Crystal record: Sr2CuNi3P4 (P-4m2)

The starting structure is a calculated one from the Alexandria database (agm004528429).

We optimised the atoms and lattice with plane-wave r2SCAN in VASP, keeping the symmetry. We then ran the hybrid HSE06 (VASP) on the result. For comparison we relaxed it with PBEsol (Quantum ESPRESSO) and the machine-learned potential PET-OMat-S.

Computing times, on virtual CPUs of a shared Intel Xeon server
Method | k-points | One run
r2SCAN (VASP) | 8×8×3 | not given
r2SCAN (GPAW) | 8×8×3 | 13 min on 8 CPUs
PBEsol (Quantum ESPRESSO) | 8×8×3 | not given
HSE06 (VASP) | 8×8×4 | not given
PET-OMat-S | n/a | under 1 s on 1 CPU
PBEsol+DMFT (w2dynamics) | 8×8×4 | not given
One run is the wall time to compute the 10-atom cell from scratch, at fixed geometry with those k-points, plus any analysis of its bands, orbitals and charges, which differs between methods. HSE06 (VASP) takes its exact exchange from every second k-point along each axis. DMFT's k-points and times are for primitive cells, which can have fewer atoms, and one run covers its bands and all the iterations of its loop.

The properties listed below are for a state with no moment on Ni. The formation energy's elemental references include orthorhombic P. HSE06 tends to make a metal's bands too wide and its moments too large, so a GGA is often nearer to measurement. The density of states is a broadened average over interpolated bands, and can be 20% or more from the value at the Fermi level itself.

Property | r2SCAN | HSE06 | PBEsol | PET-OMat-S
Formation energy (eV/atom) | −0.776 | n/a | −0.782 | −0.718
Volume per atom (Å³) | 15.73 | n/a | 15.23 | 15.83
Bulk modulus (GPa) | n/a | n/a | n/a | 98
Density of states at E_F (states/eV per atom) | 0.47 | 0.36 | 0.45 | n/a

It has no band gap in r2SCAN. It has none in HSE06 either. Dynamical mean-field theory (PBEsol+DMFT in w2dynamics; U = 8.5 eV and J = 0.93 eV on Ni d; a static U of 2 eV on P p) describes the paramagnet at 600 K. Such results depend on U and J, and some true Mott insulators stay metals. The paramagnet is a Fermi liquid. It has a mass enhancement of 1.3 and no large unscreened d moment.

At 0 K, PET-OMat-S finds no imaginary vibration in a supercell of 40 atoms.

The crystal is tetragonal, P-4m2 (No. 115), with a = 4.084 Å, c = 9.430 Å. Its sites are P 1c (1/2, 1/2, 1/2), 1d (0, 0, 1/2), 2g (1/2, 0, 0.133); Ni 1a (0, 0, 0), 2g (1/2, 0, 0.390); Cu 1b (1/2, 1/2, 0); Sr 2g (0, 1/2, 0.252).